Relaxed structures: Sr2ScPt4Zn3

In Sr2ScPt4Zn3, one Zn atom in 9 (5-fold site) was replaced by Al or Cu. All runs used one cell of 30 atoms, in which the atoms and the lattice relaxed.

Sr2ScPt4Zn3 (C222), relaxed in r2SCAN:
{"group": "C222", "cell": {"a": 6.011, "b": 6.014, "c": 11.157}, "sites": [["Pt", "2c", 0, 0.5, 0.5], ["Pt", "2d", 0, 0, 0.5], ["Pt", "4k", 0.25, 0.25, 0.8564], ["Sc", "2a", 0, 0, 0], ["Sr", "4k", 0.25, 0.25, 0.2705], ["Zn", "2b", 0, 0.5, 0], ["Zn", "4k", 0.25, 0.25, 0.6255]]}

Sr2ScPt4Zn3 (started in C222), relaxed in PBEsol (doubtful: it relaxed to a cell whose proportions differ from the given one's by over 8%):
{"group": "P-4m2", "cell": {"a": 4.201, "c": 11.151}, "sites": [["Pt", "1c", 0.5, 0.5, 0.5], ["Pt", "1d", 0, 0, 0.5], ["Pt", "2g", 0, 0.5, 0.1438], ["Sc", "1a", 0, 0, 0], ["Sr", "2g", 0, 0.5, 0.7303], ["Zn", "1b", 0.5, 0.5, 0], ["Zn", "2g", 0, 0.5, 0.3727]]}

Al substituting for Zn (5-fold site) in Sr2ScPt4Zn3 (C222), 1 in 9, relaxed in r2SCAN:
30
Lattice="4.2387 4.2371 0 -8.4837 4.2434 0 0 0 11.2103" pbc="T T T"
Sc -4.243 4.241 0.016
Zn -2.124 6.36 0.028
Pt -2.113 4.22 1.616
Pt 2.118 4.238 1.61
Pt -6.372 4.262 1.616
Sr -0.001 2.12 3.042
Sr -4.236 6.36 2.99
Sr -0.012 6.36 2.99
Zn -6.359 4.241 4.193
Zn -2.126 4.241 4.193
Zn 2.118 4.238 4.197
Pt -2.154 2.124 5.63
Pt -4.243 4.241 5.612
Pt -0.007 4.271 5.628
Pt -6.331 6.358 5.63
Pt -2.124 6.36 5.611
Pt -4.241 8.448 5.628
Al -0.001 2.12 6.847
Zn -4.262 2.139 7.062
Zn -4.224 6.344 7.062
Sr -6.351 4.235 8.221
Sr -2.135 4.248 8.221
Sr 2.118 4.238 8.222
Pt -0.001 2.12 9.467
Pt -4.237 6.364 9.623
Pt -0.01 6.356 9.623
Sc 0 0.032 11.199
Zn -2.118 2.114 11.192
Zn 2.115 2.125 11.192
Sc -0.002 4.207 11.199

Al substituting for Zn (5-fold site) in Sr2ScPt4Zn3 (C222), 1 in 9, relaxed in PBEsol (doubtful: it relaxed to a cell whose proportions differ from the given one's by over 8%):
30
Lattice="4.1927 4.1911 0 -8.3891 4.1947 0 0 0 11.1951" pbc="T T T"
Sc -4.195 4.194 0.018
Zn -2.099 6.289 0.031
Pt -6.302 4.217 1.616
Pt -2.088 4.17 1.616
Pt 2.096 4.192 1.609
Sr -0.001 2.096 3.033
Sr -4.187 6.289 2.979
Sr -0.011 6.289 2.979
Zn -6.288 4.193 4.169
Zn -2.103 4.194 4.169
Zn 2.096 4.192 4.172
Pt -2.135 2.1 5.62
Pt -4.195 4.194 5.605
Pt -0.006 4.228 5.617
Pt -6.255 6.287 5.62
Pt -2.099 6.289 5.603
Pt -4.192 8.35 5.617
Al -0.001 2.096 6.86
Zn -4.216 2.115 7.072
Zn -4.175 6.272 7.072
Sr -6.279 4.186 8.218
Sr -2.111 4.201 8.218
Sr 2.096 4.192 8.219
Pt -0.001 2.096 9.456
Pt -4.187 6.292 9.609
Pt -0.01 6.286 9.609
Sc 0 0.031 11.185
Zn -2.091 2.089 11.174
Zn 2.09 2.103 11.174
Sc -0.001 4.162 11.185

Cu substituting for Zn (5-fold site) in Sr2ScPt4Zn3 (C222), 1 in 9, relaxed in r2SCAN:
30
Lattice="4.2531 4.2508 0 -8.5096 4.2542 0 0 0 11.1145" pbc="T T T"
Zn -2.135 2.133 0.007
Zn -6.376 6.373 0.007
Pt -6.378 4.241 1.588
Pt -2.133 4.265 1.588
Pt 2.126 4.251 1.593
Sr -4.247 2.124 3.035
Sr -0.001 2.126 2.98
Sr -4.264 6.382 3.035
Zn -2.123 4.249 4.163
Zn -6.387 4.257 4.163
Zn 2.126 4.251 4.173
Pt 0 0.067 5.566
Pt -2.057 2.126 5.565
Pt 2.056 2.126 5.565
Pt -0.001 4.185 5.566
Pt -4.255 4.253 5.553
Pt -2.129 6.378 5.554
Zn -4.281 6.404 6.902
Zn 0.024 6.353 6.902
Cu -0.001 2.126 7.096
Sr -2.116 4.239 8.081
Sr -6.395 4.267 8.081
Sr 2.126 4.251 8.084
Pt -4.254 2.129 9.495
Pt -4.256 6.377 9.495
Pt -0.001 2.126 9.577
Sc -4.255 4.253 11.101
Sc -0.002 4.271 11.111
Zn -2.129 6.378 11.095
Sc -4.256 8.486 11.111

Cu substituting for Zn (5-fold site) in Sr2ScPt4Zn3 (C222), 1 in 9, relaxed in PBEsol (doubtful: it relaxed to a cell whose proportions differ from the given one's by over 8%):
30
Lattice="4.1985 4.1963 0 -8.3944 4.1937 0 0 0 11.135" pbc="T T T"
Zn -2.106 2.102 0.006
Zn -6.287 6.287 0.006
Pt -6.291 4.182 1.595
Pt -2.103 4.207 1.595
Pt 2.1 4.196 1.602
Sr -4.19 2.094 3.025
Sr 0 2.098 2.979
Sr -4.204 6.295 3.025
Zn -6.3 4.197 4.146
Zn -2.093 4.193 4.146
Zn 2.1 4.196 4.16
Pt 0.002 0.061 5.579
Pt -2.034 2.099 5.577
Pt 2.035 2.097 5.577
Pt -0.001 4.135 5.579
Pt -4.197 4.195 5.563
Pt -2.098 6.293 5.564
Zn -4.217 6.313 6.945
Zn 0.023 6.273 6.945
Cu 0 2.098 7.118
Sr -6.31 4.21 8.107
Sr -2.084 4.179 8.107
Sr 2.1 4.196 8.106
Pt -4.198 2.098 9.511
Pt -4.195 6.291 9.511
Pt 0 2.098 9.584
Sc -4.197 4.195 11.12
Sc 0.001 4.211 11.131
Zn -2.098 6.293 11.116
Sc -4.196 8.375 11.131
